Computed properties of Ni2RhCo (Fm-3m)

This crystal was built from Fe2RhCo (Fm-3m; itself made from CoFe by substitution) by replacing Fe by Ni.

Method
The geometry is from PBEsol (VASP, 500 eV cutoff) under symmetry constraints. Single-point runs followed with LDA (GPAW). Values from the machine-learned potential SevenNet-0 follow a separate relaxation.

Computing times, on virtual CPUs of a shared server
Method | k-points | One run
PBEsol (VASP) | 12×12×12 | not given
LDA (GPAW) | 12×12×12 | 5.5 min on 2 CPUs
SevenNet-0 | n/a | under 1 s on 1 CPU
One run is the wall time to compute the 4-atom cell from scratch, at fixed geometry with those k-points, plus any analysis of its bands, orbitals and charges, which differs between methods.

A machine-learned potential finds that this structure, once disturbed, distorts and gains at least 146 meV per atom. The density of states is a broadened average over interpolated bands, and can be 20% or more from the value at the Fermi level itself. The Fermi velocity is from interpolated bands, which at times puts it 10 to 20% too low. Bulk Ni2RhCo was computed with parallel spins. At its relaxed geometry under PBEsol, one antiparallel start ends about 20 meV per magnetic atom higher, and no other order was tried.

Structure
The crystal is cubic (Fm-3m). Its primitive cell in JSON:
{"lattice_angstrom": [[0.0, 2.8423, 2.8423], [2.8423, 0.0, 2.8423], [2.8423, 2.8423, 0.0]], "species": ["Ni", "Ni", "Co", "Rh"], "fractional": [[0.25, 0.25, 0.25], [0.75, 0.75, 0.75], [0.5, 0.5, 0.5], [0.0, 0.0, 0.0]]}

Properties
Property | PBEsol | SevenNet-0 | LDA
Formation energy (eV/atom) | 0.193 | 0.137 | n/a
Spin moment per atom (μB) | 0.92 | n/a | 0.81
Volume per atom (Å³) | 11.48 | 11.84 | n/a
Density of states at E_F (states/eV per atom) | 1.75 | n/a | 1.83
Mean Fermi velocity (10⁵ m/s) | 1.8 | n/a | 1.9

It has no band gap in PBEsol, and the states at the Fermi level are mainly Ni d and Co d.

Stability
At 0 K, SevenNet-0 finds it unstable against strain. In PBEsol it is unstable against its elements.